Relaxed structures: TiWMoAl

In TiWMoAl, every W atom was replaced by Co, Nb or Ta. Each began in the structure of TiWMoAl, and the atoms and the lattice relaxed within its symmetry.

TiWMoAl (F-43m), relaxed in PBE (VASP):
{"group": "F-43m", "cell": {"a": 6.314}, "sites": [["Al", "4b", 0, 0, 0.5], ["Mo", "4a", 0, 0, 0], ["Ti", "4d", 0.25, 0.25, 0.75], ["W", "4c", 0.25, 0.25, 0.25]]}

TiWMoAl (F-43m), relaxed in revTPSS (VASP):
{"group": "F-43m", "cell": {"a": 6.27}, "sites": [["Al", "4b", 0, 0, 0.5], ["Mo", "4a", 0, 0, 0], ["Ti", "4d", 0.25, 0.25, 0.75], ["W", "4c", 0.25, 0.25, 0.25]]}

TiCoMoAl (F-43m), spin-polarized, relaxed in PBE (VASP):
{"group": "F-43m", "cell": {"a": 6.144}, "sites": [["Al", "4b", 0, 0, 0.5], ["Co", "4c", 0.25, 0.25, 0.25], ["Mo", "4a", 0, 0, 0], ["Ti", "4d", 0.25, 0.25, 0.75]]}

TiNbMoAl (F-43m), relaxed in revTPSS (VASP):
{"group": "F-43m", "cell": {"a": 6.369}, "sites": [["Al", "4b", 0, 0, 0.5], ["Mo", "4a", 0, 0, 0], ["Nb", "4c", 0.25, 0.25, 0.25], ["Ti", "4d", 0.25, 0.25, 0.75]]}

TiTaMoAl (F-43m), relaxed in PBEsol (GPAW):
{"group": "F-43m", "cell": {"a": 6.352}, "sites": [["Al", "4b", 0, 0, 0.5], ["Mo", "4a", 0, 0, 0], ["Ta", "4c", 0.25, 0.25, 0.25], ["Ti", "4d", 0.25, 0.25, 0.75]]}

TiTaMoAl (F-43m), relaxed in revTPSS (VASP):
{"group": "F-43m", "cell": {"a": 6.363}, "sites": [["Al", "4b", 0, 0, 0.5], ["Mo", "4a", 0, 0, 0], ["Ta", "4c", 0.25, 0.25, 0.25], ["Ti", "4d", 0.25, 0.25, 0.75]]}

TiCoMoAl (F-43m), held on the lattice of TiWMoAl, spin-polarized, relaxed in PBE (VASP):
{"group": "F-43m", "cell": {"a": 6.314}, "sites": [["Al", "4b", 0, 0, 0.5], ["Co", "4c", 0.25, 0.25, 0.25], ["Mo", "4a", 0, 0, 0], ["Ti", "4d", 0.25, 0.25, 0.75]]}

TiCoMoAl (F-43m), held on the lattice of TiWMoAl, spin-polarized, relaxed in revTPSS (VASP):
{"group": "F-43m", "cell": {"a": 6.27}, "sites": [["Al", "4b", 0, 0, 0.5], ["Co", "4c", 0.25, 0.25, 0.25], ["Mo", "4a", 0, 0, 0], ["Ti", "4d", 0.25, 0.25, 0.75]]}
